Relaxed structures: Cu2CdSiTe4

In Cu2CdSiTe4, one Cu atom in 8 was replaced by Ca, Fe or Sn. All runs used one cell of 32 atoms, in which the atoms and the lattice relaxed.

Ca substituting for Cu in Cu2CdSiTe4 (I-42m), 1 in 8, relaxed in r2SCAN (VASP):
{"group": "I-4", "cell": {"a": 8.824, "c": 24.079}, "sites": [["Ca", "2d", 0, 0.5, 0.75], ["Cd", "8g", 0.2388, 0.7461, 0.3796], ["Cu", "2a", 0, 0, 0], ["Cu", "2b", 0, 0, 0.5], ["Cu", "2c", 0, 0.5, 0.25], ["Cu", "4e", 0, 0, 0.2538], ["Cu", "4f", 0, 0.5, 0.5046], ["Si", "8g", 0.2411, 0.2556, 0.3785], ["Te", "8g", 0.0182, 0.2522, 0.3079], ["Te", "8g", 0.0192, 0.2201, 0.8188], ["Te", "8g", 0.0195, 0.7444, 0.0532], ["Te", "8g", 0.0204, 0.7532, 0.5579]]}

Ca substituting for Cu in Cu2CdSiTe4 (I-42m), 1 in 8, relaxed in PBEsol (GPAW):
{"group": "I-4", "cell": {"a": 8.727, "c": 23.888}, "sites": [["Ca", "2d", 0, 0.5, 0.75], ["Cd", "8g", 0.2393, 0.7461, 0.3793], ["Cu", "2a", 0, 0, 0], ["Cu", "2b", 0, 0, 0.5], ["Cu", "2c", 0, 0.5, 0.25], ["Cu", "4e", 0, 0, 0.2539], ["Cu", "4f", 0, 0.5, 0.5048], ["Si", "8g", 0.2402, 0.2557, 0.3786], ["Te", "8g", 0.016, 0.2525, 0.3074], ["Te", "8g", 0.017, 0.7445, 0.0526], ["Te", "8g", 0.0179, 0.2186, 0.8187], ["Te", "8g", 0.018, 0.7534, 0.5575]]}

Fe substituting for Cu in Cu2CdSiTe4 (I-42m), 1 in 8, spin-polarized, relaxed in r2SCAN (VASP):
{"group": "I-4", "cell": {"a": 8.707, "c": 23.751}, "sites": [["Cd", "8g", 0.2487, 0.7503, 0.3752], ["Cu", "2a", 0, 0, 0], ["Cu", "2b", 0, 0, 0.5], ["Cu", "2c", 0, 0.5, 0.25], ["Cu", "4e", 0, 0, 0.2512], ["Cu", "4f", 0, 0.5, 0.5003], ["Fe", "2d", 0, 0.5, 0.75], ["Si", "8g", 0.2489, 0.75, 0.1244], ["Te", "8g", 0.0195, 0.7495, 0.0573], ["Te", "8g", 0.0197, 0.2473, 0.8078], ["Te", "8g", 0.0207, 0.7502, 0.5577], ["Te", "8g", 0.0214, 0.2507, 0.3079]]}

Fe substituting for Cu in Cu2CdSiTe4 (I-42m), 1 in 8, spin-polarized, relaxed in PBEsol (GPAW):
{"group": "I-4", "cell": {"a": 8.611, "c": 23.546}, "sites": [["Cd", "8g", 0.2483, 0.7506, 0.3751], ["Cu", "2a", 0, 0, 0], ["Cu", "2b", 0, 0, 0.5], ["Cu", "2c", 0, 0.5, 0.25], ["Cu", "4e", 0, 0, 0.2509], ["Cu", "4f", 0, 0.5, 0.5002], ["Fe", "2d", 0, 0.5, 0.75], ["Si", "8g", 0.249, 0.2495, 0.8753], ["Te", "8g", 0.0163, 0.2501, 0.8065], ["Te", "8g", 0.0174, 0.7499, 0.0571], ["Te", "8g", 0.0183, 0.7501, 0.5571], ["Te", "8g", 0.0197, 0.2506, 0.3073]]}

Sn substituting for Cu in Cu2CdSiTe4 (I-42m), 1 in 8, relaxed in r2SCAN (VASP):
{"group": "I-4", "cell": {"a": 8.824, "c": 24.14}, "sites": [["Cd", "8g", 0.238, 0.7472, 0.3796], ["Cu", "2a", 0, 0, 0], ["Cu", "2b", 0, 0, 0.5], ["Cu", "2c", 0, 0.5, 0.25], ["Cu", "4e", 0, 0, 0.2552], ["Cu", "4f", 0, 0.5, 0.5055], ["Si", "8g", 0.2416, 0.2575, 0.3788], ["Sn", "2d", 0, 0.5, 0.75], ["Te", "8g", 0.0182, 0.7437, 0.0527], ["Te", "8g", 0.0188, 0.2156, 0.8193], ["Te", "8g", 0.0192, 0.2531, 0.3082], ["Te", "8g", 0.0214, 0.7534, 0.5582]]}

Sn substituting for Cu in Cu2CdSiTe4 (I-42m), 1 in 8, relaxed in PBEsol (GPAW):
{"group": "I-4", "cell": {"a": 8.725, "c": 23.943}, "sites": [["Cd", "8g", 0.2383, 0.747, 0.3795], ["Cu", "2a", 0, 0, 0], ["Cu", "2b", 0, 0, 0.5], ["Cu", "2c", 0, 0.5, 0.25], ["Cu", "4e", 0, 0, 0.2556], ["Cu", "4f", 0, 0.5, 0.5054], ["Si", "8g", 0.2414, 0.2573, 0.3788], ["Sn", "2d", 0, 0.5, 0.75], ["Te", "8g", 0.0161, 0.7441, 0.0523], ["Te", "8g", 0.0168, 0.214, 0.8189], ["Te", "8g", 0.0171, 0.2535, 0.3077], ["Te", "8g", 0.0189, 0.7535, 0.5577]]}
